Relaxed structures: Zr3O

The amount of W in Zr3O was varied, by putting it in place of one Zr atom in cells of 32 and 8 atoms. In each cell the atoms and the lattice relaxed.

W substituting for Zr in Zr3O (R-3c), 4.17% W, relaxed in r2SCAN:
32
Lattice="0 -6.4504 -5.1755 -5.6836 3.2149 -5.1627 5.6836 3.2149 -5.1627" pbc="T T T"
Zr 0.937 -1.625 -11.624
Zr -1.965 -0.091 -11.585
Zr 0.948 1.652 -11.584
O 0.004 -3.202 -10.313
O 5.668 -3.235 -10.335
O -2.845 1.538 -10.33
Zr -3.799 -3.212 -9.089
Zr 1.876 0.021 -9.054
Zr -0.95 1.505 -9.088
Zr 1.876 -3.267 -9.034
W -0.804 -1.623 -9.044
Zr 4.787 -1.623 -9.044
Zr -3.799 -0.034 -9
Zr 1.982 3.242 -9.036
Zr -0.957 4.836 -9.025
O -2.845 -4.784 -7.759
O 0.004 -0.043 -7.776
O 5.668 -0.01 -7.754
O -2.84 4.79 -7.749
Zr 0.948 -4.898 -6.504
Zr -1.965 -3.155 -6.504
Zr 0.937 -1.62 -6.464
Zr 3.784 -0.073 -6.473
Zr -1.867 -0.049 -6.517
Zr -4.818 1.602 -6.457
Zr 0.886 1.602 -6.457
Zr -1.867 3.254 -6.396
Zr 3.784 3.277 -6.44
O -2.84 -1.585 -5.164
Zr -0.957 -1.632 -3.888
Zr 1.982 -0.038 -3.877
Zr -0.95 1.7 -3.825

W substituting for Zr in Zr3O (R-3c), 4.17% W, relaxed in PBEsol:
32
Lattice="0 -6.3817 -5.1354 -5.6108 3.1834 -5.1261 5.6108 3.1834 -5.1261" pbc="T T T"
Zr 0.927 -1.604 -11.542
Zr -1.928 -0.081 -11.501
Zr 0.936 1.63 -11.508
O 5.6 -3.2 -10.255
O -2.81 1.536 -10.256
O -0.001 -3.16 -10.235
Zr -3.74 -3.175 -9.017
Zr 1.85 -3.221 -8.968
W -0.812 -1.603 -8.978
Zr 4.721 -1.603 -8.978
Zr 1.85 0.016 -8.987
Zr -0.937 1.502 -9.016
Zr 1.947 3.206 -8.971
Zr -0.944 4.79 -8.96
Zr -3.74 -0.03 -8.939
O -2.81 -4.742 -7.699
O -0.001 -0.046 -7.72
O 5.6 -0.006 -7.7
O -2.807 4.751 -7.697
Zr -1.928 -3.125 -6.455
Zr -1.848 -0.044 -6.462
Zr 0.936 -4.836 -6.447
Zr 0.927 -1.602 -6.414
Zr 3.736 -0.063 -6.427
Zr -4.748 1.588 -6.41
Zr 0.877 1.588 -6.41
Zr -1.848 3.22 -6.358
Zr 3.736 3.239 -6.393
O -2.807 -1.575 -5.123
Zr -0.944 -1.614 -3.86
Zr 1.947 -0.03 -3.849
Zr -0.937 1.674 -3.804

W substituting for Zr in Zr3O (R-3c), 4.17% W, relaxed in HSE06:
32
Lattice="0 -6.427 -5.1613 -5.6656 3.2062 -5.1522 5.6656 3.2062 -5.1522" pbc="T T T"
Zr 0.938 -1.625 -11.597
Zr -1.967 -0.087 -11.559
Zr 0.944 1.657 -11.557
O 0.009 -3.19 -10.291
O 5.648 -3.22 -10.311
O -2.838 1.533 -10.305
Zr -3.801 -3.201 -9.064
Zr -0.952 1.495 -9.065
Zr 1.87 -3.26 -9.008
W -0.775 -1.614 -9.023
Zr 4.772 -1.614 -9.023
Zr -3.801 -0.027 -8.982
Zr 1.87 0.032 -9.038
Zr 1.981 3.236 -9.019
Zr -0.958 4.827 -9.007
O 0.009 -0.038 -7.755
O -2.838 -4.761 -7.741
O 5.648 -0.008 -7.735
O -2.831 4.773 -7.731
Zr 0.944 -4.885 -6.489
Zr -1.967 -3.142 -6.487
Zr -1.858 -0.056 -6.507
Zr 3.777 -0.074 -6.453
Zr 0.938 -1.603 -6.45
Zr -4.803 1.599 -6.443
Zr 0.88 1.599 -6.443
Zr -1.858 3.255 -6.378
Zr 3.777 3.273 -6.432
O -2.831 -1.575 -5.154
Zr -0.958 -1.628 -3.878
Zr 1.981 -0.038 -3.866
Zr -0.952 1.703 -3.82

W substituting for Zr in Zr3O (R-3c), 16.7% W, relaxed in r2SCAN:
8
Lattice="2.8458 4.6453 0.0128 2.8458 -4.6453 -0.0128 -2.8458 -1.5634 -5.1442" pbc="T T T"
O 2.83 -1.554 -5.11
Zr -0.922 -1.576 -3.936
W 2.046 -0.011 -3.855
Zr 1.924 -3.091 -3.787
O -0.016 -3.113 -2.613
Zr 0.913 1.508 -1.358
Zr 0.85 -1.552 -1.289
Zr 3.759 0.033 -1.208

W substituting for Zr in Zr3O (R-3c), 16.7% W, relaxed in PBEsol:
8
Lattice="2.8036 4.6035 -0.0014 2.8036 -4.6035 0.0014 -2.8036 -1.5337 -5.1117" pbc="T T T"
O 2.785 -1.52 -5.076
Zr -0.903 -1.541 -3.902
Zr 1.9 -3.061 -3.765
W 2.003 0.001 -3.834
O -0.019 -3.082 -2.591
Zr 0.852 -1.534 -1.278
Zr 0.896 1.504 -1.348
Zr 3.7 0.031 -1.208

W substituting for Zr in Zr3O (R-3c), 16.7% W, relaxed in HSE06:
8
Lattice="2.8432 4.6263 0.014 2.8432 -4.6263 -0.014 -2.8432 -1.5585 -5.1257" pbc="T T T"
O 2.829 -1.551 -5.095
Zr -0.926 -1.584 -3.925
Zr 1.917 -3.067 -3.771
W 2.054 -0.012 -3.841
O -0.015 -3.1 -2.601
Zr 0.918 1.495 -1.351
Zr 0.835 -1.546 -1.285
Zr 3.761 0.039 -1.204
